Relaxed structures: TiSi

In TiSi, one Ti atom in 16 was replaced by Sc or W. All runs used one cell of 32 atoms, in which the atoms and the lattice relaxed.

Sc substituting for Ti in TiSi (Cmmm), 1 in 16, relaxed in r2SCAN (doubtful):
{"group": "Fmmm", "cell": {"a": 8.288, "b": 14.715, "c": 15.27}, "sites": [["Sc", "4b", 0, 0, 0.5], ["Si", "16j", 0.25, 0.25, 0.1257], ["Si", "16m", 0, 0.1241, 0.1263], ["Si", "16m", 0, 0.1293, 0.3742], ["Si", "16n", 0.2385, 0, 0.1258], ["Ti", "4a", 0, 0, 0], ["Ti", "8c", 0, 0.25, 0.25], ["Ti", "8h", 0, 0.2497, 0], ["Ti", "8i", 0, 0, 0.2543], ["Ti", "16k", 0.25, 0.1253, 0.25], ["Ti", "16o", 0.245, 0.1276, 0]]}

W substituting for Ti in TiSi (Cmmm), 1 in 16, relaxed in r2SCAN:
{"group": "Fmmm", "cell": {"a": 8.435, "b": 14.378, "c": 15.188}, "sites": [["Si", "16j", 0.25, 0.25, 0.1246], ["Si", "16m", 0, 0.1238, 0.1253], ["Si", "16m", 0, 0.1251, 0.3751], ["Si", "16n", 0.249, 0, 0.3748], ["Ti", "4b", 0, 0, 0.5], ["Ti", "8c", 0, 0.25, 0.25], ["Ti", "8h", 0, 0.2492, 0], ["Ti", "8i", 0, 0, 0.2508], ["Ti", "16k", 0.25, 0.1247, 0.25], ["Ti", "16o", 0.2491, 0.1237, 0], ["W", "4a", 0, 0, 0]]}

W substituting for Ti in TiSi (Cmmm), 1 in 16, relaxed in PBEsol:
{"group": "Fmmm", "cell": {"a": 8.368, "b": 14.286, "c": 15.136}, "sites": [["Si", "16j", 0.25, 0.25, 0.1247], ["Si", "16m", 0, 0.1241, 0.1255], ["Si", "16m", 0, 0.1252, 0.3751], ["Si", "16n", 0.2486, 0, 0.3748], ["Ti", "4b", 0, 0, 0.5], ["Ti", "8c", 0, 0.25, 0.25], ["Ti", "8h", 0, 0.249, 0], ["Ti", "8i", 0, 0, 0.2507], ["Ti", "16k", 0.25, 0.1247, 0.25], ["Ti", "16o", 0.2494, 0.1239, 0], ["W", "4a", 0, 0, 0]]}
